Monoclinic MgZn2Hg2Te5 from first principles

MgZn2Hg2Te5 was built from MgCd2Hg2Te5 (Cm; itself made from CdTe by substitution) by replacing Cd by Zn.

VASP relaxed the cell in r2SCAN, with PBE PAW potentials (Mg, Zn, Te, Hg), a 500 eV cutoff, Gaussian smearing of 0.02 eV. That geometry also served for the hybrid HSE06 (VASP). A copy was also relaxed with PBEsol (VASP).

Computing times, on virtual CPUs of a shared AMD EPYC server
Method | k-points | One run
r2SCAN (VASP) | 6×6×6 | not given
r2SCAN (GPAW) | 6×6×6 | 31 min on 8 CPUs
PBEsol (VASP) | 6×6×6 | not given
rMGGAC (VASP) | 6×6×6 | not given
HSE06 (VASP) | 3×3×3 | not given
PBE0 (VASP) | 3×3×3 | not given
One run is the wall time to compute the 10-atom cell from scratch, at fixed geometry with those k-points, plus any analysis of its bands, orbitals and charges, which differs between methods.

Spin-orbit coupling is left out of the properties listed below, though the crystal holds Hg and Te.

The crystal is monoclinic (Cm). Its primitive cell in extended XYZ format, in Å:
10
Lattice="0 -4.494 0 -7.4555 2.247 -0.0059 -2.0409 2.247 -9.6116" pbc="T T T"
Mg -6.135 2.247 -7.616
Zn -7.451 2.247 -0.084
Zn -6.785 0 -3.786
Te -1.921 -2.247 -4.313
Te -8.823 2.247 -8.395
Te -6.209 2.247 -2.435
Te -5.512 0 -6.11
Te -2.62 0 -0.37
Hg -3.422 -2.247 -1.907
Hg -2.665 0 -5.869

Property | r2SCAN | HSE06 | PBEsol
Band gap (eV) | 0.90 | 1.31 | 0.48
Formation energy (eV/atom) | −0.503 | n/a | −0.369
Volume per atom (Å³) | 32.20 | n/a | 31.51
Harmonic-mean electron mass (m_e) | 0.085 | n/a | 0.050

In r2SCAN the gap is direct; the valence edge is mainly Te p; the conduction edge is mainly Te s, Hg s and Zn s. PBE0 typically makes a semiconductor's gap 0.5 eV too wide. The hybrid PBE0 in the program VASP disagrees on the band gap, giving 1.88 eV.

At 0 K, the machine-learned potential PET-OMat-S finds no imaginary vibration in a supercell of 40 atoms.